Relaxed structures: ScZrSe

The outermost plane of Sc on both faces of a (101) film of ScZrSe was replaced by Ga, Ge or Y. The film has 18 atoms in its cell. They relaxed, at the in-plane lattice that an earlier step gave it.

A (101) film of ScZrSe, about 10 Å thick (on the ordered crystal's own axes), relaxed in PBEsol (VASP):
18
Lattice="9.6028 0 0 0 3.7723 0 0 0 23.0302" pbc="T T F"
Sc 6.625 1.886 6.903
Zr 4.01 0 7.357
Se 9.23 1.886 7.492
Zr 2.093 1.886 8.635
Se 6.326 0 8.676
Sc 8.967 0 9.471
Sc 4.99 1.886 10.043
Zr 2.335 0 10.832
Se 7.736 1.886 11.052
Se 4.809 0 11.978
Zr 0.607 1.886 12.198
Sc 7.555 0 12.987
Sc 3.578 1.886 13.559
Zr 0.849 0 14.395
Se 6.219 1.886 14.354
Se 3.315 0 15.538
Zr 8.535 1.886 15.673
Sc 5.92 0 16.127

A (101) film of ScZrSe, about 10 Å thick (on the ordered crystal's own axes), with Ga for the outermost Sc, relaxed in PBEsol (VASP):
18
Lattice="9.6028 0 0 0 3.7723 0 0 0 22.2228" pbc="T T F"
Ga 4.416 1.886 5.728
Se 9.232 1.886 7.133
Zr 3.382 0 7.356
Se 5.981 0 7.834
Zr 1.675 1.886 8.717
Sc 8.404 0 8.8
Sc 5.038 1.886 9.512
Se 7.511 1.886 10.581
Zr 2.566 0 10.796
Zr 0.377 1.886 11.427
Se 5.034 0 11.642
Sc 7.507 0 12.711
Sc 4.141 1.886 13.423
Zr 1.267 0 13.506
Se 6.564 1.886 14.388
Zr 9.163 1.886 14.867
Se 3.313 0 15.089
Ga 8.129 0 16.495

A (101) film of ScZrSe, about 10 Å thick (on the ordered crystal's own axes), with Ge for the outermost Sc, relaxed in PBEsol (VASP):
18
Lattice="9.6028 0 0 0 3.7723 0 0 0 22.2228" pbc="T T F"
Ge 1.858 1.886 6.009
Se 9.101 1.886 7.001
Zr 3.436 0 7.344
Se 5.97 0 7.847
Zr 1.645 1.886 8.704
Sc 8.448 0 8.798
Sc 5.062 1.886 9.598
Se 7.538 1.886 10.551
Zr 2.559 0 10.778
Zr 0.383 1.886 11.445
Se 5.007 0 11.672
Sc 7.483 0 12.625
Sc 4.097 1.886 13.424
Zr 1.297 0 13.519
Se 6.575 1.886 14.376
Zr 9.109 1.886 14.878
Se 3.444 0 15.222
Ge 1.084 0 16.214

A (101) film of ScZrSe, about 10 Å thick (on the ordered crystal's own axes), with Y for the outermost Sc, relaxed in PBEsol (VASP):
18
Lattice="9.6028 0 0 0 3.7723 0 0 0 22.2228" pbc="T T F"
Y 6.616 1.886 6.251
Zr 3.923 0 6.991
Se 9.293 1.886 7.078
Se 6.301 0 8.242
Zr 2.099 1.886 8.291
Sc 8.953 0 9.041
Sc 5.004 1.886 9.642
Zr 2.342 0 10.457
Se 7.726 1.886 10.634
Se 4.819 0 11.589
Zr 0.6 1.886 11.766
Sc 7.541 0 12.581
Sc 3.592 1.886 13.182
Zr 0.843 0 13.932
Se 6.244 1.886 13.981
Se 3.252 0 15.145
Zr 8.622 1.886 15.231
Y 5.929 0 15.971
